Crystal record: SnGe5Se12 (C2)

SnGe5Se12 was modelled from GeSe2 (Fdd2) by replacing 16.7% of the Ge by Sn in an ordered pattern.

How was it computed?
The geometry is from PBEsol (GPAW, 550 eV cutoff) under symmetry constraints. Single-point runs followed with the hybrid HSE06 (VASP). Values from the machine-learned potential PET-OMat-S+D3(BJ) follow a separate relaxation.

Computing times, on virtual CPUs of a shared Intel Xeon server
Method | k-points | One run
PBEsol (GPAW) | 3×3×3 | 6.3 min on 6 CPUs
r2SCAN (VASP) | 3×3×3 | not given
HLE17 (VASP) | 3×3×3 | not given
HSE06 (VASP) | 2×2×2 | not given
PET-OMat-S+D3(BJ) | n/a | under 1 s on 1 CPU
One run is the wall time to compute the 18-atom cell from scratch, at fixed geometry with those k-points, plus any analysis of its bands, orbitals and charges, which differs between methods.

Where are the atoms?
{"space_group": "C2 (No. 5)", "abc_angstrom": [12.355, 7.154, 13.461], "angles": [90, 117.05, 90], "sites": [["Sn", "2a", 0, 0.0116, 0], ["Ge", "2b", 0, 0.2506, 0.5], ["Ge", "4c", 0.021, 0.9985, 0.281], ["Ge", "4c", 0.2468, 0.7447, 0.2229], ["Se", "4c", 0.0278, 0.2348, 0.1595], ["Se", "4c", 0.1139, 0.4618, 0.6483], ["Se", "4c", 0.0724, 0.6908, 0.2498], ["Se", "4c", 0.3183, 0.4312, 0.2453], ["Se", "4c", 0.1484, 0.0839, 0.4685], ["Se", "4c", 0.2018, 0.8538, 0.0423]]}

What does the calculation predict?
Property | PBEsol | HSE06 | PET-OMat-S+D3(BJ)
Band gap (eV) | 1.44 | 2.40 | n/a
Formation energy (eV/atom) | −0.235 | n/a | −0.227
Volume per atom (Å³) | 29.44 | n/a | 29.48
Bulk modulus (GPa) | n/a | n/a | 18

In PBEsol the gap is nearly direct; the valence edge is mainly Se p; the conduction edge is mainly Se p and Ge s.

What is known of its stability?
At 0 K, PET-OMat-S+D3(BJ) finds no imaginary vibration in a supercell of 72 atoms.